TaNbRuCu (Pmm2)

The starting structure is that of TaRu (P4/mmm), with 1/2 of the Ru replaced by Cu and 1/2 of the Ta replaced by Nb in one ordered arrangement.

PBE: plane-wave DFT (VASP), gave the structure
PET-MAD-S 1.6: machine-learned potential, relaxed for itself

Computing times, on virtual CPUs of a shared server
Method | k-points | One run
PBE (VASP) | 12×10×7 | 2 min on 1 CPU
PET-MAD-S 1.6 | n/a | under 1 s on 1 CPU
One run is the wall time to compute the 4-atom cell from scratch, at fixed geometry with those k-points, plus any analysis of its bands, orbitals and charges, which differs between methods.

A machine-learned potential finds that this structure, once disturbed, distorts and gains at least 38 meV per atom. The density of states is a broadened average over interpolated bands, and can be 20% or more from the value at the Fermi level itself. The Fermi velocity is from interpolated bands, which at times puts it 10 to 20% too low.

Property | PBE | PET-MAD-S 1.6
Formation energy (eV/atom) | −0.050 | −0.071
Volume per atom (Å³) | 15.57 | 15.28
Bulk modulus (GPa) | n/a | 197
Density of states at E_F (states/eV per atom) | 0.90 | n/a
Mean Fermi velocity (10⁵ m/s) | 3.7 | n/a

It has no band gap in PBE, and the states at the Fermi level are mainly Nb d, Ru d and Ta d.

At 0 K, PET-MAD-S 1.6 finds it unstable, with imaginary vibration in a supercell of 64 atoms (down to 124i cm⁻¹).

The crystal is orthorhombic (Pmm2). Its primitive cell in POSCAR format:
TaNbRuCu
1.0
3.0121 0 0
0 3.6874 0
0 0 5.6087
Cu Nb Ru Ta
1 1 1 1
Direct
0 0 0.9989
0.5 0.5 0.2508
0 0 0.5017
0.5 0.5 0.7486